Crystal record: BaSr3Pt4Te4 (C2/m)

BaSr3Pt4Te4 was derived from BaPtTe (P63/mmc) by replacing 75% of the Ba by Sr in an ordered pattern.

How was it computed?
Structure relaxed by r2SCAN in a DFT program. Relaxed separately: PBEsol and the machine-learned potential PET-MAD-S 1.6+D3(BJ).

Computing times, on virtual CPUs of a shared AMD EPYC server
Method | k-points | One run
r2SCAN | 6×6×6 | 2.5 min on 2 CPUs
PBEsol | 6×6×6 | 2.2 min on 1 CPU
HSE06 | 4×4×4 | 2.2 min on 4 CPUs
PET-MAD-S 1.6+D3(BJ) | n/a | under 1 s on 1 CPU
One run is the wall time to compute the 12-atom cell from scratch, at fixed geometry with those k-points, plus any analysis of its bands, orbitals and charges, which differs between methods. Semilocal runs correct the energies, forces and stresses of HSE06 for a coarse k-mesh, and a single run's time leaves them out.

What does the calculation predict?
Formation energy (eV/atom): r2SCAN gives −1.251, PBEsol gives −1.087, PET-MAD-S 1.6+D3(BJ) gives −1.247
Volume per atom (Å³): r2SCAN gives 27.24, PBEsol gives 26.34, PET-MAD-S 1.6+D3(BJ) gives 26.79
Bulk modulus (GPa): r2SCAN gives 66, PBEsol gives 67, PET-MAD-S 1.6+D3(BJ) gives 67
Shear modulus (GPa): r2SCAN gives 27, PBEsol gives 28, PET-MAD-S 1.6+D3(BJ) gives 29

It has no band gap in r2SCAN. It has none in HSE06 either.

What is known of its stability?
At 0 K, PBEsol finds no imaginary vibration at the zone centre. Its r2SCAN energy of mixing from BaPtTe and SrPtTe in the P63/mmc structure is +5 meV/atom.

Where are the atoms?
data_BaSr3Pt4Te4
_symmetry_space_group_name_H-M 'C2/m'
_symmetry_Int_Tables_number 12
_cell_length_a 19.405
_cell_length_b 4.624
_cell_length_c 7.993
_cell_angle_alpha 90
_cell_angle_beta 114.29
_cell_angle_gamma 90
loop_
_atom_site_label
_atom_site_fract_x
_atom_site_fract_y
_atom_site_fract_z
Te1 0.1266 0 0.4619
Te2 0.3713 0 0.0395
Sr1 0.2502 0 0.2515
Ba1 0 0 0
Sr2 0 0.5 0.5
Pt1 0.1279 0 0.7942
Pt2 0.629 0 0.2982